Computed properties of CdIn2PbAs4 (I-42m)

CdIn2PbAs4 was derived from CdIn2SiAs4 (I-42m) by replacing Si by Pb.

How was it computed?
Our DFT code relaxed the cell in r2SCAN, with our DFT code's soft PAW datasets, plane waves to 500 eV, Gaussian smearing of 0.02 eV. A copy was also relaxed with PBEsol (our DFT code).

Computing times, on virtual CPUs of a shared AMD EPYC server
Method | k-points | One run
r2SCAN (our DFT code) | 6×6×6 | 2.1 min on 1 CPU
PBEsol (our DFT code) | 6×6×6 | 56 s on 1 CPU
rSCAN (VASP) | 6×6×6 | not given
HSE06 (VASP) | 3×3×3 | not given
HISS+SOC (our DFT code) | 3×3×3 | 4.1 min on 8 CPUs
One run is the wall time to compute the 8-atom cell from scratch, at fixed geometry with those k-points, plus any analysis of its bands, orbitals and charges, which differs between methods. Semilocal runs correct the energies, forces and stresses of HSE06 (VASP) and HISS+SOC (our DFT code) for a coarse k-mesh, and a single run's time leaves them out.

For the thermal conductivity, force constants were fitted to randomly displaced supercells, with k-meshes of their own, for the phonons' Boltzmann equation with three-phonon, four-phonon and isotope scattering. The crystal is perfect, ordered and at its 0 K volume, and conduction and scattering by electrons are left out. With r2SCAN or PBEsol, half of about 90 measured crystals came within a fifth and nine in ten within a factor of 2, not counting the softest and most anharmonic, for which no value is given. Where a gap was too narrow for Born charges, long-range dipole forces are left out, which in tests changed a value by up to about 10%. A learned potential lacks long-range dipole forces, and is typically 10 to 25% from DFT.

Where are the atoms?
The crystal is tetragonal (I-42m). Its primitive cell in JSON:
{"lattice_angstrom": [[-3.0811, 3.0811, 6.1616], [3.0811, -3.0811, 6.1616], [3.0811, 3.0811, -6.1616]], "species": ["Pb", "As", "As", "As", "As", "Cd", "In", "In"], "fractional": [[0.5, 0.5, 0.0], [0.118, 0.6274, 0.0], [0.3726, 0.3726, 0.4906], [0.6274, 0.118, 0.0], [0.882, 0.882, 0.5094], [0.0, 0.0, 0.0], [0.25, 0.75, 0.5], [0.75, 0.25, 0.5]]}

What does the calculation predict?
Formation energy (eV/atom): r2SCAN gives −0.230, PBEsol gives −0.060
Volume per atom (Å³): r2SCAN gives 29.25, PBEsol gives 28.83
Mean lattice thermal conductivity at 300 K (W/(m K)): r2SCAN gives 12.0, PBEsol gives 9.7
Bulk modulus (GPa): PBEsol gives 52

It has no band gap in r2SCAN. It has none in HSE06 either.

What is known of its stability?
At 0 K, r2SCAN finds no imaginary vibration at the zone centre.